Relaxed structures: As2P5Cl3

In As2P5Cl3, every Cl atom was replaced by Br or I. Each began in the structure of As2P5Cl3, and the atoms and the lattice relaxed within its symmetry.

As2P5Br3 (Cm), held on the lattice of As2P5Cl3, relaxed in PBE+D3(BJ) (VASP):
{"group": "Cm", "cell": {"a": 13.289, "b": 3.382, "c": 10.229, "beta": 106.21}, "sites": [["As", "2a", 0.2315, 0, 0.1199], ["As", "2a", 0.3126, 0.5, 0.8623], ["Br", "2a", 0.093, 0, 0.2972], ["Br", "2a", 0.107, 0.5, 0.9458], ["Br", "2a", 0.337, 0.5, 0.2955], ["P", "2a", 0.0937, 0.5, 0.5229], ["P", "2a", 0.1844, 0, 0.641], ["P", "2a", 0.3362, 0, 0.5835], ["P", "2a", 0.3825, 0, 0.0194], ["P", "2a", 0.422, 0.5, 0.7124]]}
